Relaxed structures: Cu2SiS3

The Si and Cu atoms of Cu2SiS3 were arranged in different patterns on the sites that they share. All patterns used one cell of 12 atoms with 6 of these sites, and the atoms and the lattice relaxed.

Cu2SiS3 (Cc), relaxed in r2SCAN (VASP):
{"group": "Cc", "cell": {"a": 6.305, "b": 11.102, "c": 6.286, "beta": 108.29}, "sites": [["Cu", "4a", 0.4981, 0.2452, 0.002], ["Cu", "4a", 0.4985, 0.4125, 0.4993], ["S", "4a", 0.1108, 0.4244, 0.3538], ["S", "4a", 0.1158, 0.2615, 0.8816], ["S", "4a", 0.1264, 0.0842, 0.3821], ["Si", "4a", 0.4763, 0.0847, 0.4786]]}

Cu2SiS3 (started in Imm2), relaxed in PBEsol (VASP):
{"group": "Cm", "cell": {"a": 6.353, "b": 10.846, "c": 3.632, "beta": 124.87}, "sites": [["Cu", "4b", 0.096, 0.1627, 0.966], ["S", "2a", 0.3211, 0.5, 0.6908], ["S", "4b", 0.3495, 0.1648, 0.7194], ["Si", "2a", 0.0621, 0.5, 0.9318]]}

Cu2SiS3 (Cm), unstable to distortion according to a learned potential, relaxed in PBEsol (VASP):
{"group": "Cm", "cell": {"a": 6.355, "b": 10.988, "c": 6.299, "beta": 109.8}, "sites": [["Cu", "2a", 0.2702, 0.5, 0.0196], ["Cu", "2a", 0.2878, 0, 0.538], ["Cu", "4b", 0.2687, 0.3337, 0.5322], ["S", "2a", 0.1525, 0.5, 0.6477], ["S", "2a", 0.1645, 0, 0.1507], ["S", "4b", 0.1405, 0.3237, 0.1494], ["S", "4b", 0.1441, 0.1643, 0.6469], ["Si", "4b", 0.2628, 0.1657, 0.9967]]}
